Relaxed structures: Ag4SnSiS6

Shear strain was applied to Ag4SnSiS6 between [100] and [010]. The strain is the decrease of the right angle between them, in hundredths of a radian. Indices refer to the conventional cell of the ordered crystal (Cm). Only the atoms relaxed in the strained cells.

Ag4SnSiS6 (Cm), relaxed in HSE06 (doubtful: the result may have an error that comes from the set-up or the analysis):
{"group": "Cm", "cell": {"a": 7.151, "b": 11.951, "c": 7.166, "beta": 115.46}, "sites": [["Ag", "4b", 0.4923, 0.1543, 0.9951], ["Ag", "4b", 0.4996, 0.3335, 0.5089], ["S", "2a", 0.3319, 0.5, 0.6285], ["S", "2a", 0.3711, 0, 0.1728], ["S", "4b", 0.3814, 0.3309, 0.1185], ["S", "4b", 0.3922, 0.1467, 0.6082], ["Si", "2a", 0.4871, 0, 0.5162], ["Sn", "2a", 0.4789, 0.5, 0.0211]]}

Ag4SnSiS6 (Cm), relaxed in HISS (doubtful: the result may have an error that comes from the set-up or the analysis):
{"group": "Cm", "cell": {"a": 7.138, "b": 11.933, "c": 7.151, "beta": 116.0}, "sites": [["Ag", "4b", 0.4909, 0.1557, 0.9956], ["Ag", "4b", 0.4995, 0.333, 0.5101], ["S", "2a", 0.3321, 0.5, 0.6301], ["S", "2a", 0.3699, 0, 0.1723], ["S", "4b", 0.3818, 0.3326, 0.1179], ["S", "4b", 0.3932, 0.1459, 0.6072], ["Si", "2a", 0.4874, 0, 0.5155], ["Sn", "2a", 0.4799, 0.5, 0.0207]]}

Ag4SnSiS6 (Cm), +1.5% shear strain between [100] and [010], relaxed in HSE06 (doubtful: the result may have an error that comes from the set-up or the analysis):
12
Lattice="3.6213 6.0052 -0.0789 3.5311 -5.9519 -0.0769 2.946 0.0209 -6.534" pbc="T T T"
Sn 9.887 0.075 -6.549
S 5.283 -3.907 -5.825
S 5.367 4.009 -5.813
S 5.092 0.039 -5.463
Ag 4.973 -3.965 -3.292
Ag 5.063 4.01 -3.28
Si 4.909 0.042 -3.238
S 3.956 -1.709 -2.618
S 7.045 0.054 -2.557
S 3.963 1.798 -2.625
Ag 3.535 -1.841 -0.105
Ag 3.537 1.855 -0.112

Ag4SnSiS6 (Cm), +1.5% shear strain between [100] and [010], relaxed in PBEsol (doubtful: the result may have an error that comes from the set-up or the analysis):
12
Lattice="3.5319 5.8954 -0.0001 3.4438 -5.843 -0.0001 2.7325 0.0205 -6.4504" pbc="T T T"
Sn 9.514 0.072 -6.324
S 5.012 -3.772 -5.67
S 5.093 3.872 -5.653
S 4.899 0.038 -5.34
Ag 4.771 -3.898 -3.199
Ag 4.857 3.942 -3.181
Si 4.711 0.042 -3.117
S 3.742 -1.723 -2.496
S 3.748 1.809 -2.5
S 6.851 0.055 -2.444
Ag 3.494 -1.777 -0.033
Ag 3.498 1.791 -0.036

Ag4SnSiS6 (Cm), +1.5% shear strain between [100] and [010], relaxed in r2SCAN (doubtful: the result may have an error that comes from the set-up or the analysis):
12
Lattice="3.6033 5.9665 -0.0763 3.5135 -5.9135 -0.0744 2.9271 0.0207 -6.5202" pbc="T T T"
Sn 9.826 0.074 -6.525
S 5.231 -3.862 -5.802
S 5.322 3.963 -5.784
S 5.08 0.038 -5.457
Ag 4.948 -3.958 -3.272
Ag 5.05 4.001 -3.252
Si 4.893 0.045 -3.233
S 3.944 -1.71 -2.609
S 7.031 0.055 -2.558
S 3.943 1.804 -2.623
Ag 3.506 -1.824 -0.114
Ag 3.499 1.829 -0.131

Ag4SnSiS6 (Cm), +1.5% shear strain between [100] and [010], relaxed in HISS (doubtful: the result may have an error that comes from the set-up or the analysis):
12
Lattice="3.6134 5.9937 -0.0958 3.5233 -5.9405 -0.0934 2.9706 0.0208 -6.5063" pbc="T T T"
Sn 9.901 0.074 -6.558
S 5.303 -3.919 -5.818
S 5.387 4.02 -5.805
S 5.097 0.038 -5.456
Ag 4.977 -3.949 -3.287
Ag 5.064 3.998 -3.275
Si 4.918 0.041 -3.245
S 3.971 -1.696 -2.627
S 7.039 0.054 -2.564
S 3.978 1.784 -2.633
Ag 3.514 -1.852 -0.118
Ag 3.515 1.866 -0.124

Ag4SnSiS6 (Cm), +3% shear strain between [100] and [010], relaxed in HSE06 (doubtful: the result may have an error that comes from the set-up or the analysis):
12
Lattice="3.6665 6.0319 -0.0799 3.4859 -5.9253 -0.0759 2.946 0.0417 -6.534" pbc="T T T"
Sn 9.886 0.148 -6.55
S 5.242 -3.856 -5.832
S 5.408 4.059 -5.806
S 5.092 0.076 -5.463
Ag 4.932 -3.934 -3.3
Ag 5.104 4.03 -3.275
Si 4.908 0.083 -3.237
S 3.951 -1.665 -2.615
S 7.045 0.108 -2.559
S 3.965 1.841 -2.625
Ag 3.536 -1.836 -0.102
Ag 3.54 1.864 -0.111

Ag4SnSiS6 (Cm), +3% shear strain between [100] and [010], relaxed in PBEsol (doubtful: the result may have an error that comes from the set-up or the analysis):
12
Lattice="3.5759 5.9215 -0.0001 3.3998 -5.8169 -0.0001 2.7325 0.041 -6.4504" pbc="T T T"
Sn 9.516 0.145 -6.323
S 4.972 -3.723 -5.677
S 5.132 3.923 -5.645
S 4.901 0.077 -5.34
Ag 4.728 -3.874 -3.207
Ag 4.899 3.962 -3.173
Si 4.712 0.083 -3.117
S 3.739 -1.679 -2.495
S 3.751 1.852 -2.501
S 6.852 0.11 -2.444
Ag 3.49 -1.774 -0.033
Ag 3.5 1.801 -0.038

Ag4SnSiS6 (Cm), +3% shear strain between [100] and [010], relaxed in r2SCAN (doubtful: the result may have an error that comes from the set-up or the analysis):
12
Lattice="3.6482 5.993 -0.0773 3.4686 -5.8871 -0.0735 2.9271 0.0415 -6.5202" pbc="T T T"
Sn 9.827 0.149 -6.525
S 5.184 -3.812 -5.811
S 5.365 4.015 -5.774
S 5.081 0.076 -5.457
Ag 4.897 -3.934 -3.282
Si 4.894 0.09 -3.233
Ag 5.101 4.021 -3.24
S 3.945 -1.663 -2.603
S 7.032 0.111 -2.558
S 3.943 1.85 -2.629
Ag 3.508 -1.826 -0.107
Ag 3.494 1.837 -0.139

Ag4SnSiS6 (Cm), +3% shear strain between [100] and [010], relaxed in HISS (doubtful: the result may have an error that comes from the set-up or the analysis):
12
Lattice="3.6584 6.0203 -0.097 3.4783 -5.9139 -0.0922 2.9706 0.0417 -6.5063" pbc="T T T"
Sn 9.902 0.147 -6.558
S 5.262 -3.868 -5.825
S 5.428 4.071 -5.798
S 5.098 0.075 -5.456
Ag 4.933 -3.924 -3.294
Ag 5.106 4.022 -3.269
Si 4.919 0.082 -3.244
S 3.967 -1.652 -2.624
S 7.039 0.107 -2.564
S 3.981 1.828 -2.636
Ag 3.513 -1.846 -0.115
Ag 3.515 1.875 -0.128

Ag4SnSiS6 (Cm), +4.5% shear strain between [100] and [010], relaxed in HSE06 (doubtful: the result may have an error that comes from the set-up or the analysis):
12
Lattice="3.7116 6.0585 -0.0808 3.4408 -5.8986 -0.0749 2.946 0.0626 -6.534" pbc="T T T"
Sn 9.889 0.221 -6.55
S 5.2 -3.807 -5.839
S 5.449 4.111 -5.799
S 5.094 0.113 -5.462
Ag 4.888 -3.906 -3.307
Ag 5.145 4.054 -3.269
Si 4.909 0.124 -3.237
S 3.946 -1.62 -2.613
S 7.045 0.163 -2.558
S 3.969 1.885 -2.628
Ag 3.534 -1.834 -0.1
Ag 3.54 1.875 -0.115

Ag4SnSiS6 (Cm), +4.5% shear strain between [100] and [010], relaxed in PBEsol (doubtful: the result may have an error that comes from the set-up or the analysis):
12
Lattice="3.6199 5.9477 -0.0001 3.3558 -5.7907 -0.0001 2.7325 0.0615 -6.4504" pbc="T T T"
Sn 9.518 0.216 -6.322
S 4.929 -3.676 -5.684
S 5.169 3.974 -5.638
S 4.903 0.114 -5.34
Ag 4.686 -3.848 -3.214
Ag 4.942 3.984 -3.165
Si 4.714 0.125 -3.117
S 3.736 -1.634 -2.493
S 3.755 1.895 -2.503
S 6.854 0.166 -2.443
Ag 3.485 -1.774 -0.033
Ag 3.499 1.812 -0.041

Ag4SnSiS6 (Cm), +4.5% shear strain between [100] and [010], relaxed in r2SCAN (doubtful: the result may have an error that comes from the set-up or the analysis):
12
Lattice="3.6932 6.0194 -0.0782 3.4237 -5.8606 -0.0725 2.9271 0.0622 -6.5202" pbc="T T T"
Sn 9.83 0.223 -6.525
S 5.14 -3.763 -5.82
S 5.412 4.065 -5.765
S 5.084 0.113 -5.456
Ag 4.843 -3.906 -3.294
Si 4.894 0.134 -3.233
Ag 5.147 4.04 -3.232
S 3.942 -1.614 -2.595
S 7.033 0.166 -2.558
S 3.942 1.896 -2.635
Ag 3.514 -1.827 -0.098
Ag 3.492 1.843 -0.147

Ag4SnSiS6 (Cm), +4.5% shear strain between [100] and [010], relaxed in HISS (doubtful: the result may have an error that comes from the set-up or the analysis):
12
Lattice="3.7034 6.0469 -0.0982 3.4332 -5.8873 -0.091 2.9706 0.0625 -6.5063" pbc="T T T"
Sn 9.903 0.221 -6.557
S 5.22 -3.818 -5.831
S 5.471 4.122 -5.792
S 5.1 0.112 -5.456
Ag 4.888 -3.897 -3.301
Ag 5.147 4.046 -3.264
Si 4.919 0.124 -3.244
S 3.962 -1.607 -2.62
S 7.04 0.161 -2.564
S 3.985 1.872 -2.639
Ag 3.514 -1.843 -0.112
Ag 3.516 1.884 -0.132
